Relaxed structures: CdZnS2

In CdZnS2, every Zn atom was replaced by Be or Mg. Each began in the structure of CdZnS2, and the atoms and the lattice relaxed within its symmetry.

CdZnS2 (Pmn21), relaxed in r2SCAN (our DFT code):
{"group": "Pmn2_1", "cell": {"a": 3.954, "b": 8.013, "c": 5.621}, "sites": [["Cd", "2a", 0, 0.137, 0.9983], ["S", "2a", 0, 0.392, 0.2663], ["S", "2a", 0, 0.8611, 0.2188], ["Zn", "2a", 0, 0.6157, 0.9972]]}

CdZnS2 (Pmn21), relaxed in vdW-DF3-opt1 (Quantum ESPRESSO):
{"group": "Pmn2_1", "cell": {"a": 3.936, "b": 7.976, "c": 5.6}, "sites": [["Cd", "2a", 0, 0.1371, 0.999], ["S", "2a", 0, 0.3923, 0.2663], ["S", "2a", 0, 0.861, 0.2188], ["Zn", "2a", 0, 0.6157, 0.9964]]}

CdZnS2 (Pmn21), relaxed in r2SCAN+D3(BJ) (our DFT code):
{"group": "Pmn2_1", "cell": {"a": 3.932, "b": 7.976, "c": 5.592}, "sites": [["Cd", "2a", 0, 0.1373, 0.9989], ["S", "2a", 0, 0.3923, 0.2664], ["S", "2a", 0, 0.8612, 0.2184], ["Zn", "2a", 0, 0.6157, 0.9968]]}

CdMgS2 (Pmn21), relaxed in r2SCAN (our DFT code):
{"group": "Pmn2_1", "cell": {"a": 4.08, "b": 8.154, "c": 5.765}, "sites": [["Cd", "2a", 0, 0.1302, 0.9973], ["Mg", "2a", 0, 0.6211, 0.9933], ["S", "2a", 0, 0.3838, 0.2555], ["S", "2a", 0, 0.8678, 0.2344]]}

CdMgS2 (Pmn21), relaxed in PBEsol (our DFT code):
{"group": "Pmn2_1", "cell": {"a": 4.064, "b": 8.098, "c": 5.733}, "sites": [["Cd", "2a", 0, 0.1297, 0.9967], ["Mg", "2a", 0, 0.6222, 0.9929], ["S", "2a", 0, 0.3825, 0.2539], ["S", "2a", 0, 0.8695, 0.237]]}

CdMgS2 (Pmn21), relaxed in vdW-DF3-opt1 (Quantum ESPRESSO):
{"group": "Pmn2_1", "cell": {"a": 4.069, "b": 8.119, "c": 5.744}, "sites": [["Cd", "2a", 0, 0.1305, 0.9975], ["Mg", "2a", 0, 0.6214, 0.9926], ["S", "2a", 0, 0.3843, 0.2557], ["S", "2a", 0, 0.868, 0.2347]]}

CdMgS2 (Pmn21), relaxed in r2SCAN+D3(BJ) (our DFT code):
{"group": "Pmn2_1", "cell": {"a": 4.06, "b": 8.113, "c": 5.734}, "sites": [["Cd", "2a", 0, 0.1305, 0.9974], ["Mg", "2a", 0, 0.6211, 0.9932], ["S", "2a", 0, 0.3841, 0.2558], ["S", "2a", 0, 0.8677, 0.2341]]}
